Relaxed structures: ZrAuGa

In ZrAuGa, every Au atom was replaced by Zn or Ag. Each began in the structure of ZrAuGa, and the atoms and the lattice relaxed within its symmetry.

ZrAuGa (C2/m), relaxed in PBEsol (our DFT code):
{"group": "C2/m", "cell": {"a": 10.0, "b": 4.319, "c": 6.481, "beta": 129.98}, "sites": [["Au", "4i", 0.1723, 0.5, 0.1267], ["Ga", "4i", 0.1596, 0.5, 0.6921], ["Zr", "4i", 0.0327, 0, 0.2771]]}

ZrAuGa (C2/m), relaxed in BEEF-vdW (VASP):
{"group": "C2/m", "cell": {"a": 10.137, "b": 4.352, "c": 6.608, "beta": 129.15}, "sites": [["Au", "4i", 0.1714, 0.5, 0.1116], ["Ga", "4i", 0.158, 0.5, 0.6737], ["Zr", "4i", 0.0371, 0, 0.2827]]}

ZrAuGa (C2/m), relaxed in r2SCAN+D3(BJ)-ATM (our DFT code):
{"group": "C2/m", "cell": {"a": 10.06, "b": 4.313, "c": 6.552, "beta": 130.1}, "sites": [["Au", "4i", 0.1721, 0.5, 0.1222], ["Ga", "4i", 0.1587, 0.5, 0.6898], ["Zr", "4i", 0.0351, 0, 0.2798]]}

ZrAuGa (C2/m), relaxed in HSE06 (our DFT code):
{"group": "C2/m", "cell": {"a": 10.098, "b": 4.336, "c": 6.547, "beta": 130.04}, "sites": [["Au", "4i", 0.1716, 0.5, 0.1235], ["Ga", "4i", 0.16, 0.5, 0.6895], ["Zr", "4i", 0.0316, 0, 0.2768]]}

ZrZnGa (C2/m), relaxed in PBEsol (our DFT code):
{"group": "C2/m", "cell": {"a": 9.789, "b": 4.163, "c": 6.499, "beta": 130.93}, "sites": [["Ga", "4i", 0.1671, 0.5, 0.6941], ["Zn", "4i", 0.1614, 0.5, 0.1212], ["Zr", "4i", 0.0333, 0, 0.2858]]}

ZrZnGa (C2/m), relaxed in BEEF-vdW (VASP):
{"group": "C2/m", "cell": {"a": 9.946, "b": 4.24, "c": 6.579, "beta": 130.56}, "sites": [["Ga", "4i", 0.1667, 0.5, 0.6909], ["Zn", "4i", 0.1614, 0.5, 0.1199], ["Zr", "4i", 0.0337, 0, 0.2868]]}

ZrZnGa (C2/m), relaxed in r2SCAN+D3(BJ)-ATM (our DFT code):
{"group": "C2/m", "cell": {"a": 9.837, "b": 4.16, "c": 6.546, "beta": 130.94}, "sites": [["Ga", "4i", 0.1666, 0.5, 0.6951], ["Zn", "4i", 0.1611, 0.5, 0.1185], ["Zr", "4i", 0.0362, 0, 0.2889]]}

ZrZnGa (C2/m), relaxed in HSE06 (our DFT code):
{"group": "C2/m", "cell": {"a": 9.873, "b": 4.223, "c": 6.535, "beta": 130.65}, "sites": [["Ga", "4i", 0.1671, 0.5, 0.6887], ["Zn", "4i", 0.1619, 0.5, 0.1228], ["Zr", "4i", 0.0302, 0, 0.2834]]}

ZrAgGa (C2/m), relaxed in PBEsol (our DFT code):
{"group": "C2/m", "cell": {"a": 9.919, "b": 4.031, "c": 6.714, "beta": 126.73}, "sites": [["Ag", "4i", 0.168, 0.5, 0.081], ["Ga", "4i", 0.1508, 0.5, 0.6647], ["Zr", "4i", 0.0589, 0, 0.3091]]}

ZrAgGa (C2/m), relaxed in BEEF-vdW (VASP):
{"group": "C2/m", "cell": {"a": 10.095, "b": 4.067, "c": 6.873, "beta": 125.88}, "sites": [["Ag", "4i", 0.167, 0.5, 0.0778], ["Ga", "4i", 0.1488, 0.5, 0.6606], ["Zr", "4i", 0.0625, 0, 0.3149]]}

ZrAgGa (C2/m), relaxed in r2SCAN+D3(BJ)-ATM (our DFT code):
{"group": "C2/m", "cell": {"a": 9.965, "b": 4.035, "c": 6.778, "beta": 126.63}, "sites": [["Ag", "4i", 0.1679, 0.5, 0.0788], ["Ga", "4i", 0.1501, 0.5, 0.6629], ["Zr", "4i", 0.06, 0, 0.3111]]}

ZrAgGa (C2/m), relaxed in HSE06 (our DFT code):
{"group": "C2/m", "cell": {"a": 10.002, "b": 4.052, "c": 6.826, "beta": 126.49}, "sites": [["Ag", "4i", 0.1681, 0.5, 0.078], ["Ga", "4i", 0.1502, 0.5, 0.6614], ["Zr", "4i", 0.0603, 0, 0.3127]]}

ZrZnGa (C2/m), held on the lattice of ZrAuGa, relaxed in r2SCAN (our DFT code):
{"group": "C2/m", "cell": {"a": 10.095, "b": 4.317, "c": 6.587, "beta": 130.14}, "sites": [["Ga", "4i", 0.1674, 0.5, 0.691], ["Zn", "4i", 0.1614, 0.5, 0.1229], ["Zr", "4i", 0.0313, 0, 0.2842]]}

ZrZnGa (C2/m), held on the lattice of ZrAuGa, relaxed in PBEsol (our DFT code):
{"group": "C2/m", "cell": {"a": 10.001, "b": 4.319, "c": 6.481, "beta": 129.99}, "sites": [["Ga", "4i", 0.1683, 0.5, 0.6884], ["Zn", "4i", 0.162, 0.5, 0.1292], ["Zr", "4i", 0.0253, 0, 0.2777]]}

ZrZnGa (C2/m), held on the lattice of ZrAuGa, relaxed in BEEF-vdW (VASP):
{"group": "C2/m", "cell": {"a": 10.137, "b": 4.352, "c": 6.608, "beta": 129.15}, "sites": [["Ga", "4i", 0.1664, 0.5, 0.6883], ["Zn", "4i", 0.1609, 0.5, 0.1191], ["Zr", "4i", 0.034, 0, 0.2881]]}

ZrZnGa (C2/m), held on the lattice of ZrAuGa, relaxed in r2SCAN+D3(BJ)-ATM (our DFT code):
{"group": "C2/m", "cell": {"a": 10.06, "b": 4.312, "c": 6.553, "beta": 130.1}, "sites": [["Ga", "4i", 0.1675, 0.5, 0.6907], ["Zn", "4i", 0.1616, 0.5, 0.1241], ["Zr", "4i", 0.0303, 0, 0.2831]]}

ZrZnGa (C2/m), held on the lattice of ZrAuGa, relaxed in HSE06 (our DFT code):
{"group": "C2/m", "cell": {"a": 10.099, "b": 4.336, "c": 6.548, "beta": 130.05}, "sites": [["Ga", "4i", 0.1675, 0.5, 0.6836], ["Zn", "4i", 0.1624, 0.5, 0.131], ["Zr", "4i", 0.0233, 0, 0.2763]]}
